Relaxed structures: Hf4FePt

One point defect at a time was put into Hf4FePt: Pt vacancy; O interstitial. The perfect cell has 24 atoms. Its lattice was held, and the atoms relaxed.

A neutral Pt vacancy in Hf4FePt (P4/mcc), 24-atom cell, relaxed in r2SCAN:
{"group": "I422", "cell": {"a": 9.013, "c": 11.214}, "sites": [["Fe", "4c", 0, 0.5, 0], ["Fe", "4d", 0, 0.5, 0.25], ["Hf", "16k", 0.0758, 0.2618, 0.3749], ["Hf", "16k", 0.0777, 0.2637, 0.8754], ["Pt", "2a", 0, 0, 0], ["Pt", "4e", 0, 0, 0.2557]]}

A neutral Pt vacancy in Hf4FePt (P4/mcc), 24-atom cell, relaxed in PBEsol:
{"group": "I422", "cell": {"a": 8.959, "c": 11.069}, "sites": [["Fe", "4c", 0, 0.5, 0], ["Fe", "4d", 0, 0.5, 0.25], ["Hf", "16k", 0.0773, 0.2604, 0.3755], ["Hf", "16k", 0.0793, 0.264, 0.8754], ["Pt", "2a", 0, 0, 0], ["Pt", "4e", 0, 0, 0.2543]]}

A neutral Pt vacancy in Hf4FePt (P4/mcc), 24-atom cell, relaxed in r2SCAN+rVV10:
{"group": "I422", "cell": {"a": 8.981, "c": 11.166}, "sites": [["Fe", "4c", 0, 0.5, 0], ["Fe", "4d", 0, 0.5, 0.25], ["Hf", "16k", 0.0762, 0.2613, 0.3751], ["Hf", "16k", 0.0782, 0.2636, 0.8754], ["Pt", "2a", 0, 0, 0], ["Pt", "4e", 0, 0, 0.2555]]}

A neutral O interstitial in Hf4FePt (P4/mcc), 24-atom cell, relaxed in r2SCAN:
25
Lattice="6.3731 0 5.6068 0 6.3731 5.6068 -6.3731 0 5.6068" pbc="T T T"
Fe 0.029 0.05 1.383
Hf 2.018 1.104 2.794
Hf -1.002 2.009 2.795
Fe 0.045 0.078 4.187
Hf 4.409 1.046 5.58
Hf -1.941 1.059 5.618
Hf 1.086 2.002 5.629
Hf -0.976 4.357 5.579
Fe 0.051 0.072 6.995
Pt -3.151 3.228 6.993
Pt 3.204 3.258 6.993
Hf 2.065 1.059 8.412
Hf -0.995 2.048 8.397
Hf 1.053 4.484 8.381
Hf -1.951 5.371 8.363
O 5.655 3.976 9.132
Fe 0.137 0.232 9.845
Pt -3.185 3.234 9.809
Pt 3.074 3.163 9.843
Hf -1.006 4.456 11.137
Hf 0.997 2.092 11.232
Hf -4.329 5.434 11.223
Hf 2.036 5.404 11.167
Hf -1.989 5.433 13.946
Hf 1.137 4.449 14.014

A neutral O interstitial in Hf4FePt (P4/mcc), 24-atom cell, relaxed in PBEsol:
25
Lattice="6.3352 0 5.5343 0 6.3352 5.5343 -6.3352 0 5.5343" pbc="T T T"
Fe 0.028 0.045 1.362
Hf 2.02 1.085 2.75
Hf -0.989 2 2.751
Fe 0.049 0.084 4.134
Hf -1.954 1.041 5.539
Hf 4.364 1.029 5.505
Hf -0.967 4.327 5.524
Hf 1.07 1.999 5.556
Fe 0.051 0.078 6.903
Pt -3.133 3.209 6.901
Pt 3.189 3.238 6.904
Hf 2.073 1.037 8.306
Hf -0.981 2.047 8.289
Hf 1.032 4.439 8.271
Hf -1.95 5.347 8.264
O 5.626 3.948 9.028
Fe 0.125 0.223 9.713
Pt -3.166 3.211 9.683
Pt 3.067 3.156 9.708
Hf -0.993 4.421 11.003
Hf 2.035 5.384 11.017
Hf 0.979 2.098 11.087
Hf -4.29 5.414 11.075
Hf 1.133 4.418 13.82
Hf -1.984 5.411 13.777

A neutral O interstitial in Hf4FePt (P4/mcc), 24-atom cell, relaxed in r2SCAN+rVV10:
25
Lattice="6.3507 0 5.5832 0 6.3507 5.5832 -6.3507 0 5.5832" pbc="T T T"
Fe 0.029 0.048 1.376
Hf 2.012 1.099 2.779
Hf -0.997 2.004 2.779
Fe 0.045 0.08 4.17
Hf 4.388 1.04 5.556
Hf -1.939 1.053 5.592
Hf 1.08 1.998 5.604
Hf -0.971 4.34 5.562
Fe 0.051 0.071 6.965
Pt -3.139 3.215 6.963
Pt 3.194 3.247 6.964
Hf 1.046 4.464 8.346
Hf -1.947 5.354 8.331
Hf 2.064 1.051 8.376
Hf -0.988 2.046 8.362
O 5.631 3.964 9.101
Fe 0.135 0.228 9.802
Pt -3.174 3.221 9.768
Pt 3.068 3.152 9.799
Hf -1 4.437 11.094
Hf 2.033 5.387 11.119
Hf 0.991 2.091 11.183
Hf -4.308 5.417 11.175
Hf -1.988 5.419 13.891
Hf 1.133 4.43 13.952
